Relaxed structures: ZrGeO4

Films of ZrGeO4 with (010) faces were cut to different thicknesses. Each has the bulk's composition, and bare surfaces. Indices refer to the conventional cell of the ordered crystal (Cmmm). The in-plane lattice was held at the bulk's, and all atoms relaxed.

The (010) surface of ZrGeO4 (Cmmm), 16.7 Å film, relaxed in PBEsol:
30
Lattice="3.057 0 0 0 6.5378 0 0 0 28.8055" pbc="T T F"
O 1.529 3.269 6.427
Ge 0 3.269 7.465
O 0 1.309 7.568
O 0 5.229 7.568
Zr 1.529 0 7.896
O 1.529 3.269 8.92
O 1.529 0 9.869
Zr 1.529 3.269 10.963
Ge 0 0 11.144
O 0 1.87 11.058
O 0 4.668 11.058
O 1.529 0 12.298
O 1.529 3.269 13.162
Zr 1.529 0 14.403
O 0 1.362 14.403
Ge 0 3.269 14.403
O 0 5.176 14.403
O 1.529 3.269 15.644
O 1.529 0 16.508
Ge 0 0 17.661
O 0 1.87 17.747
O 0 4.668 17.747
Zr 1.529 3.269 17.843
O 1.529 0 18.937
O 1.529 3.269 19.885
Zr 1.529 0 20.91
O 0 1.309 21.238
O 0 5.229 21.238
Ge 0 3.269 21.34
O 1.529 3.269 22.378
